Relaxed structures: LaScO3

A uniaxial stress strained LaScO3 along [001]. Positive strain is tensile. The atoms and the rest of the lattice relaxed, so that the only stress is the imposed one.

LaScO3 (Pnma), -1.5% uniaxial strain along [001], relaxed in PBEsol:
{"group": "Pnma", "cell": {"a": 5.796, "b": 8.075, "c": 5.554}, "sites": [["La", "4c", 0.0492, 0.75, 0.0136], ["O", "4c", 0.0337, 0.25, 0.4018], ["O", "8d", 0.2028, 0.0531, 0.7986], ["Sc", "4b", 0, 0, 0.5]]}

LaScO3 (Pnma), +1.5% uniaxial strain along [001], relaxed in PBEsol:
{"group": "Pnma", "cell": {"a": 5.733, "b": 8.005, "c": 5.724}, "sites": [["La", "4c", 0.0426, 0.75, 0.0101], ["O", "4c", 0.0335, 0.25, 0.3984], ["O", "8d", 0.205, 0.0537, 0.7935], ["Sc", "4b", 0, 0, 0.5]]}

LaScO3 (Pnma), +3% uniaxial strain along [001], relaxed in PBEsol:
{"group": "Pnma", "cell": {"a": 5.703, "b": 7.972, "c": 5.808}, "sites": [["La", "4c", 0.0396, 0.75, 0.0086], ["O", "4c", 0.0332, 0.25, 0.3974], ["O", "8d", 0.2055, 0.0538, 0.7918], ["Sc", "4b", 0, 0, 0.5]]}

LaScO3 (Pnma), +3% uniaxial strain along [001], other dimensions held, relaxed in PBEsol:
{"group": "Pnma", "cell": {"a": 5.764, "b": 8.039, "c": 5.808}, "sites": [["La", "4c", 0.0418, 0.75, 0.0097], ["O", "4c", 0.0353, 0.25, 0.3971], ["O", "8d", 0.2048, 0.0543, 0.7928], ["Sc", "4b", 0, 0, 0.5]]}
